Relaxed structures: Fe4N

In Fe4N, every N atom was replaced by C, P or As. Each began in the structure of Fe4N, and the atoms and the lattice relaxed within its symmetry.

Fe4N (Pm-3m), spin-polarized, relaxed in LDA (VASP):
{"group": "Pm-3m", "cell": {"a": 3.645}, "sites": [["Fe", "1a", 0, 0, 0], ["Fe", "3c", 0, 0.5, 0.5], ["N", "1b", 0.5, 0.5, 0.5]]}

Fe4C (Pm-3m), spin-polarized, relaxed in LDA (VASP):
{"group": "Pm-3m", "cell": {"a": 3.645}, "sites": [["C", "1b", 0.5, 0.5, 0.5], ["Fe", "1a", 0, 0, 0], ["Fe", "3c", 0, 0.5, 0.5]]}

Fe4C (Pm-3m), spin-polarized, relaxed in r2SCAN (VASP) (doubtful):
{"group": "Pm-3m", "cell": {"a": 3.811}, "sites": [["C", "1b", 0.5, 0.5, 0.5], ["Fe", "1a", 0, 0, 0], ["Fe", "3c", 0, 0.5, 0.5]]}

Fe4P (Pm-3m), spin-polarized, unstable to distortion according to a learned potential, relaxed in LDA (VASP):
{"group": "Pm-3m", "cell": {"a": 3.998}, "sites": [["Fe", "1a", 0, 0, 0], ["Fe", "3c", 0, 0.5, 0.5], ["P", "1b", 0.5, 0.5, 0.5]]}

Fe4P (Pm-3m), spin-polarized, unstable to distortion according to a learned potential, relaxed in r2SCAN (VASP) (doubtful):
{"group": "Pm-3m", "cell": {"a": 4.163}, "sites": [["Fe", "1a", 0, 0, 0], ["Fe", "3c", 0, 0.5, 0.5], ["P", "1b", 0.5, 0.5, 0.5]]}

Fe4P (Pm-3m), spin-polarized, unstable to distortion according to a learned potential, relaxed in PBE (SIESTA) (doubtful):
{"group": "Pm-3m", "cell": {"a": 4.159}, "sites": [["Fe", "1a", 0, 0, 0], ["Fe", "3c", 0, 0.5, 0.5], ["P", "1b", 0.5, 0.5, 0.5]]}

Fe4As (Pm-3m), spin-polarized, unstable to distortion according to a learned potential, relaxed in LDA (VASP):
{"group": "Pm-3m", "cell": {"a": 4.209}, "sites": [["As", "1b", 0.5, 0.5, 0.5], ["Fe", "1a", 0, 0, 0], ["Fe", "3c", 0, 0.5, 0.5]]}

Fe4As (Pm-3m), spin-polarized, unstable to distortion according to a learned potential, relaxed in r2SCAN (VASP):
{"group": "Pm-3m", "cell": {"a": 4.366}, "sites": [["As", "1b", 0.5, 0.5, 0.5], ["Fe", "1a", 0, 0, 0], ["Fe", "3c", 0, 0.5, 0.5]]}

Fe4C (Pm-3m), held on the lattice of Fe4N, spin-polarized, relaxed in LDA (VASP):
{"group": "Pm-3m", "cell": {"a": 3.645}, "sites": [["C", "1b", 0.5, 0.5, 0.5], ["Fe", "1a", 0, 0, 0], ["Fe", "3c", 0, 0.5, 0.5]]}

Fe4C (Pm-3m), held on the lattice of Fe4N, spin-polarized, relaxed in r2SCAN (VASP) (doubtful):
{"group": "Pm-3m", "cell": {"a": 3.798}, "sites": [["C", "1b", 0.5, 0.5, 0.5], ["Fe", "1a", 0, 0, 0], ["Fe", "3c", 0, 0.5, 0.5]]}
